Relaxed structures: Pd8InSn2

Films of Pd8InSn2 with (001) faces were cut to different thicknesses. Each has the bulk's composition, and bare surfaces. Indices refer to the conventional cell of the ordered crystal (Immm). The in-plane lattice was held at the bulk's, and all atoms relaxed.

Pd8InSn2 (Immm), relaxed in PBEsol:
{"group": "Immm", "cell": {"a": 4.097, "b": 7.295, "c": 12.114}, "sites": [["In", "2b", 0, 0.5, 0.5], ["Pd", "4g", 0, 0.2837, 0], ["Pd", "4i", 0, 0, 0.1555], ["Pd", "8l", 0, 0.2356, 0.3372], ["Sn", "4j", 0, 0.5, 0.1774]]}

Pd8InSn2 (Immm), relaxed in r2SCAN+D3(BJ)-ATM:
{"group": "Immm", "cell": {"a": 4.125, "b": 7.296, "c": 12.153}, "sites": [["In", "2b", 0, 0.5, 0.5], ["Pd", "4g", 0, 0.2869, 0], ["Pd", "4i", 0, 0, 0.154], ["Pd", "8l", 0, 0.2341, 0.3377], ["Sn", "4j", 0, 0.5, 0.1789]]}

The (001) surface of Pd8InSn2 (Immm), 6.1 Å film, relaxed in r2SCAN:
11
Lattice="7.3313 0 0 0 4.1327 0 0 0 17.2966" pbc="T T F"
Sn 0 2.066 6.53
Pd 1.625 0 6.761
Pd 5.706 0 6.761
Pd 3.666 2.066 6.754
In 3.666 0 8.648
Pd 1.63 2.066 8.648
Pd 5.701 2.066 8.648
Pd 1.625 0 10.536
Pd 5.706 0 10.536
Pd 3.666 2.066 10.542
Sn 0 2.066 10.766

The (001) surface of Pd8InSn2 (Immm), 6.1 Å film, relaxed in PBEsol:
11
Lattice="7.295 0 0 0 4.0975 0 0 0 17.2966" pbc="T T F"
Sn 0 2.049 6.539
Pd 1.633 0 6.781
Pd 5.662 0 6.781
Pd 3.648 2.049 6.764
In 3.648 0 8.648
Pd 1.627 2.049 8.648
Pd 5.669 2.049 8.648
Pd 1.633 0 10.515
Pd 5.662 0 10.515
Pd 3.648 2.049 10.533
Sn 0 2.049 10.757

The (001) surface of Pd8InSn2 (Immm), 12.1 Å film, relaxed in r2SCAN:
22
Lattice="7.3313 0 0 0 4.1327 0 0 0 23.3534" pbc="T T F"
Sn 0 2.066 6.507
Pd 1.619 0 6.721
Pd 5.712 0 6.721
Pd 3.666 2.066 6.77
In 3.666 0 8.559
Pd 1.609 2.066 8.648
Pd 5.722 2.066 8.648
Pd 1.754 0 10.6
Pd 5.577 0 10.6
Pd 3.666 2.066 10.566
Sn 0 2.066 10.781
Sn 3.666 0 12.572
Pd 0 0 12.788
Pd 1.912 2.066 12.754
Pd 5.42 2.066 12.754
Pd 2.057 0 14.705
Pd 5.275 0 14.705
In 0 2.066 14.795
Pd 0 0 16.584
Pd 2.046 2.066 16.632
Pd 5.285 2.066 16.632
Sn 3.666 0 16.847

The (001) surface of Pd8InSn2 (Immm), 12.1 Å film, relaxed in PBEsol:
22
Lattice="7.295 0 0 0 4.0975 0 0 0 23.3534" pbc="T T F"
Sn 0 2.049 6.536
Pd 1.625 0 6.757
Pd 5.67 0 6.757
Pd 3.648 2.049 6.8
In 3.648 0 8.593
Pd 1.607 2.049 8.666
Pd 5.688 2.049 8.666
Pd 1.747 0 10.61
Pd 5.548 0 10.61
Pd 3.648 2.049 10.578
Sn 0 2.049 10.779
Sn 3.648 0 12.574
Pd 1.901 2.049 12.743
Pd 5.394 2.049 12.743
Pd 0 0 12.776
Pd 2.04 0 14.687
Pd 5.255 0 14.687
In 0 2.049 14.761
Pd 0 0 16.553
Pd 2.022 2.049 16.596
Pd 5.273 2.049 16.596
Sn 3.648 0 16.818

The (001) surface of Pd8InSn2 (Immm), 18.2 Å film, relaxed in r2SCAN:
33
Lattice="7.3313 0 0 0 4.1327 0 0 0 29.4102" pbc="T T F"
Sn 0 2.066 6.478
Pd 1.613 0 6.716
Pd 5.719 0 6.716
Pd 3.666 2.066 6.754
In 3.666 0 8.545
Pd 1.599 2.066 8.631
Pd 5.732 2.066 8.631
Pd 3.666 2.066 10.524
Pd 1.74 0 10.59
Pd 5.591 0 10.59
Sn 0 2.066 10.766
Sn 3.666 0 12.535
Pd 1.934 2.066 12.727
Pd 5.397 2.066 12.727
Pd 0 0 12.804
Pd 2.083 0 14.705
Pd 5.248 0 14.705
In 0 2.066 14.705
Pd 0 0 16.606
Pd 1.934 2.066 16.683
Pd 5.397 2.066 16.683
Sn 3.666 0 16.876
Sn 0 2.066 18.644
Pd 1.74 0 18.82
Pd 5.591 0 18.82
Pd 3.666 2.066 18.886
Pd 1.599 2.066 20.779
Pd 5.732 2.066 20.779
In 3.666 0 20.866
Pd 1.613 0 22.694
Pd 5.719 0 22.694
Pd 3.666 2.066 22.656
Sn 0 2.066 22.932

The (001) surface of Pd8InSn2 (Immm), 18.2 Å film, relaxed in PBEsol:
33
Lattice="7.295 0 0 0 4.0975 0 0 0 29.4102" pbc="T T F"
Sn 0 2.049 6.525
Pd 1.618 0 6.772
Pd 5.677 0 6.772
Pd 3.648 2.049 6.809
In 3.648 0 8.598
Pd 1.595 2.049 8.67
Pd 5.7 2.049 8.67
Pd 1.735 0 10.619
Pd 5.56 0 10.619
Pd 3.648 2.049 10.557
Sn 0 2.049 10.787
Sn 3.648 0 12.558
Pd 1.921 2.049 12.739
Pd 5.374 2.049 12.739
Pd 0 0 12.807
Pd 2.06 0 14.705
Pd 5.235 0 14.705
In 0 2.049 14.705
Pd 0 0 16.603
Pd 1.921 2.049 16.671
Pd 5.374 2.049 16.671
Sn 3.648 0 16.852
Sn 0 2.049 18.623
Pd 1.735 0 18.791
Pd 5.56 0 18.791
Pd 3.648 2.049 18.853
Pd 1.595 2.049 20.74
Pd 5.7 2.049 20.74
In 3.648 0 20.812
Pd 1.618 0 22.638
Pd 5.677 0 22.638
Pd 3.648 2.049 22.601
Sn 0 2.049 22.885

The (001) surface of Pd8InSn2 (Immm), 18.2 Å film, relaxed in r2SCAN+D3(BJ)-ATM:
33
Lattice="7.2973 0 0 0 4.1249 0 0 0 29.4102" pbc="T T F"
Sn 0 2.062 6.492
Pd 1.608 0 6.74
Pd 5.69 0 6.74
Pd 3.649 2.062 6.779
In 3.649 0 8.568
Pd 1.583 2.062 8.651
Pd 5.714 2.062 8.651
Pd 3.649 2.062 10.533
Pd 1.726 0 10.6
Pd 5.571 0 10.6
Sn 0 2.062 10.789
Sn 3.649 0 12.533
Pd 1.931 2.062 12.739
Pd 5.366 2.062 12.739
Pd 0 0 12.817
Pd 2.083 0 14.705
Pd 5.214 0 14.705
In 0 2.062 14.705
Pd 0 0 16.593
Pd 1.931 2.062 16.671
Pd 5.366 2.062 16.671
Sn 3.649 0 16.877
Sn 0 2.062 18.621
Pd 1.726 0 18.81
Pd 5.571 0 18.81
Pd 3.649 2.062 18.877
In 3.649 0 20.842
Pd 1.583 2.062 20.759
Pd 5.714 2.062 20.759
Pd 3.649 2.062 22.631
Pd 1.608 0 22.67
Pd 5.69 0 22.67
Sn 0 2.062 22.918
